Orthorhombic Cu2InBSe4 from first principles

This crystal was built from Cu2InBSe4 (I-4) by rearranging the Cu and In atoms into a pattern of space group Ama2.

How was it computed?
r2SCAN: meta-GGA DFT (VASP), gave the structure
HSE06: hybrid DFT (VASP), at the r2SCAN geometry
PBEsol: plane-wave DFT (VASP), relaxed for itself
PET-OMat-S: machine-learned potential, relaxed for itself

Computing times, on virtual CPUs of a shared AMD EPYC server
Method | k-points | One run
r2SCAN (VASP) | 4×4×4 | 3.7 min on 16 CPUs
PBEsol (VASP) | 4×4×4 | 2.6 min on 6 CPUs
revTPSS (VASP) | 4×4×4 | 5.5 min on 12 CPUs
r2SCAN0 (VASP) | 2×2×2 | 3.8 min on 16 CPUs
HSE06 (VASP) | 2×2×2 | 3.6 min on 16 CPUs
PET-OMat-S | n/a | under 1 s on 1 CPU
One run is the wall time to compute the 16-atom cell from scratch, at fixed geometry with those k-points, plus any analysis of its bands, orbitals and charges, which differs between methods.

Optical values are for the mean permittivity over polarisations, from direct transitions, broadened by 0.1 eV or more, and lack excitons, local fields and phonons. They have a k-mesh of their own (6×6×6), which can leave them a few per cent off. In tests on known crystals, the index and extinction at 193 nm were typically 0.1 off, and at times 0.6.

Where are the atoms?
Orthorhombic, Ama2 (No. 40), with a = 7.805 Å, b = 7.861 Å, c = 10.778 Å
B 4b (1/4, 0.242, 0.2491)
Cu 4a (0, 0, 0.0124), 4b (3/4, 0.227, 0.2525)
In 4a (0, 0, 0.4856)
Se 8c (0.028, 0.273, 0.3584), 4b (1/4, 0.481, 0.1474), 4b (1/4, 0.036, 0.1361)

In has 4 Se at 2.56 to 2.62 Å; Cu has 4 Se at 2.38 to 2.56 Å; B has 4 Se at 2.02 to 2.18 Å.

What is known of its stability?
At 0 K, PET-OMat-S finds no imaginary vibration in a supercell of 64 atoms. In r2SCAN another ordering, of space group Fmm2, lies 43 meV/atom lower.

What does the calculation predict?
Property | r2SCAN | HSE06 | PBEsol | PET-OMat-S
Band gap (eV) | 0.00 | 0.38 | 0.00 | n/a
Formation energy (eV/atom) | −0.310 | n/a | −0.208 | −0.215
Volume per atom (Å³) | 20.67 | n/a | 20.22 | 21.15
Reflectance at 589 nm (%) | 29.1 | n/a | 32.0 | n/a
Refractive index at 589 nm | 3.20 | n/a | 3.38 | n/a
Extinction coefficient at 193 nm | 1.86 | n/a | 2.10 | n/a

It has no band gap in r2SCAN.